Crystal record: GeSn3S7Te (R3m)

This crystal was derived from TiSn3S7Te (R3m; itself made from SnS2 by substitution) by replacing Ti by Ge.

Method
VASP relaxed the cell in PBE, with PBE PAW potentials (S, Ge_d, Sn_d, Te), a 500 eV cutoff, Gaussian smearing of 0.1 eV. A copy was also relaxed with the machine-learned potential SevenNet-0.

Computing times, on virtual CPUs of a shared server
Method | k-points | One run
PBE (VASP) | 5×5×5 | 2.3 min on 4 CPUs
SevenNet-0 | n/a | under 1 s on 1 CPU
One run is the wall time to compute the 12-atom cell from scratch, at fixed geometry with those k-points, plus any analysis of its bands, orbitals and charges, which differs between methods.

Spin-orbit coupling is left out of the properties listed below, though the crystal holds Te. The formation energy's elemental references include the S8 molecule.

Properties
Property | Method and value
Band gap (eV) | PBE gives 0.17
Formation energy (eV/atom) | PBE gives −0.248, SevenNet-0 gives −0.307
Volume per atom (Å³) | PBE gives 24.83, SevenNet-0 gives 24.53
Bulk modulus (GPa) | SevenNet-0 gives 34

Stability
At 0 K, SevenNet-0 finds no imaginary vibration at the zone centre.

Structure
The crystal is trigonal (R3m). Its primitive cell in POSCAR format:
GeSn3S7Te
1.0
-3.8429 -2.2187 5.8242
3.8429 -2.2187 5.8242
0 4.4373 5.8242
S Ge Sn Te
7 1 3 1
Direct
0.3953 0.8514 0.3953
0.3953 0.3953 0.8514
0.8514 0.3953 0.3953
0.8602 0.3996 0.8602
0.8602 0.8602 0.3996
0.3996 0.8602 0.8602
0.8759 0.8759 0.8759
0.6275 0.6275 0.6275
0.629 0.1212 0.629
0.629 0.629 0.1212
0.1212 0.629 0.629
0.3553 0.3553 0.3553

Sn has 5 S at 2.60 to 2.64 and 1 Te at 2.90 Å; Ge has 6 S at 2.46 to 2.47 Å.